Orthorhombic Al3W3Mo2 from first principles

Al3W3Mo2 was derived from Ta3W3Mo2 (Cmm2; itself made from W by substitution) by replacing Ta by Al.

We optimised the atoms and lattice with plane-wave r2SCAN in our DFT code, keeping the symmetry. For comparison we relaxed it with the hybrid HSE06 (our DFT code), the machine-learned potential MACE-MPA-0 and the hybrid HSEsol (our DFT code).

Computing times, on virtual CPUs of a shared Intel Xeon server
Method | k-points | One run
r2SCAN (our DFT code) | 14×14×2 | 2.1 min on 2 CPUs
r2SCAN (VASP) | 14×14×2 | not given
r2SCAN+SOC (our DFT code) | 14×14×2 | 6 min on 2 CPUs
HSE06 (our DFT code) | 11×11×2 | 3.4 min on 4 CPUs
HSEsol (our DFT code) | 11×11×2 | 2.8 min on 4 CPUs
MACE-MPA-0 | n/a | under 1 s on 1 CPU
One run is the wall time to compute the 8-atom cell from scratch, at fixed geometry with those k-points, plus any analysis of its bands, orbitals and charges, which differs between methods.

A machine-learned potential finds that this structure, once disturbed, distorts and gains at least 24 meV per atom. HSE06 tends to make a metal's bands too wide and its moments too large, so a GGA is often nearer to measurement. HSEsol tends to make a metal's bands too wide and its moments too large, so a GGA is often nearer to measurement. HSEsol is HSE06's screened hybrid on PBEsol in place of PBE. The density of states is a broadened average over interpolated bands, and can be 20% or more from the value at the Fermi level itself.

{"space_group": "Cmm2 (No. 35)", "abc_angstrom": [3.203, 4.428, 17.522], "angles": [90, 90, 90], "sites": [["Mo", "2a", 0, 0, 0.9994], ["Mo", "2a", 0, 0, 0.754], ["Al", "2b", 0, 0.5, 0.1198], ["Al", "2a", 0, 0, 0.2506], ["Al", "2b", 0, 0.5, 0.8768], ["W", "2b", 0, 0.5, 0.3722], ["W", "2a", 0, 0, 0.5], ["W", "2b", 0, 0.5, 0.6271]]}

Formation energy (eV/atom): r2SCAN gives −0.031, HSE06 gives −0.019, MACE-MPA-0 gives −0.017
Volume per atom (Å³): r2SCAN gives 15.53, HSE06 gives 15.45, MACE-MPA-0 gives 15.59, HSEsol gives 15.20
Density of states at E_F (states/eV per atom): r2SCAN gives 0.42, HSE06 gives 0.34, HSEsol gives 0.34

It has no band gap in r2SCAN, and the states at the Fermi level are mainly Mo d and W d. It has none in HSE06 or HSEsol either.

At 0 K, MACE-MPA-0 finds it unstable, with imaginary vibration at the zone centre (down to 83i cm⁻¹).